Y6Ru4ZnCd (P4/mmm)

This crystal was built from Y3Ru2Zn (P4/mmm) by making a 1 + 1 superlattice of Zn and Cd (001) planes.

r2SCAN: meta-GGA DFT (VASP), gave the structure
PBEsol: plane-wave DFT (VASP), relaxed for itself
PET-OMAD-S: machine-learned potential, relaxed for itself

Computing times, on virtual CPUs of a shared AMD EPYC server
Method | k-points | One run
r2SCAN (VASP) | 9×9×2 | not given
r2SCAN (GPAW) | 9×9×2 | 3.8 min on 8 CPUs
PBEsol (VASP) | 9×9×2 | not given
MS1 (VASP) | 9×9×2 | not given
SCAN (VASP) | 9×9×2 | not given
PET-OMAD-S | n/a | under 1 s on 1 CPU
One run is the wall time to compute the 12-atom cell from scratch, at fixed geometry with those k-points, plus any analysis of its bands, orbitals and charges, which differs between methods.

The density of states is a broadened average over interpolated bands, and can be 20% or more from the value at the Fermi level itself.

data_Y6Ru4ZnCd
_symmetry_space_group_name_H-M 'P4/mmm'
_symmetry_Int_Tables_number 123
_cell_length_a 3.432
_cell_length_b 3.432
_cell_length_c 21.599
_cell_angle_alpha 90
_cell_angle_beta 90
_cell_angle_gamma 90
loop_
_atom_site_label
_atom_site_fract_x
_atom_site_fract_y
_atom_site_fract_z
Cd1 0.5 0.5 0
Zn1 0.5 0.5 0.5
Y1 0 0 0.2573
Y2 0 0 0.103
Y3 0 0 0.4121
Ru1 0.5 0.5 0.1764
Ru2 0.5 0.5 0.3369

Method | Formation energy (eV/atom) | Volume per atom (Å³) | Bulk modulus (GPa) | Density of states within 0.4 eV of E_F (states/eV per atom)
r2SCAN | −0.401 | 21.20 | n/a | 0.60
PBEsol | −0.329 | 20.44 | n/a | 0.63
PET-OMAD-S | −0.349 | 20.44 | 87 | n/a

It has no band gap in r2SCAN.

At 0 K, PET-OMAD-S finds no imaginary vibration in a supercell of 48 atoms.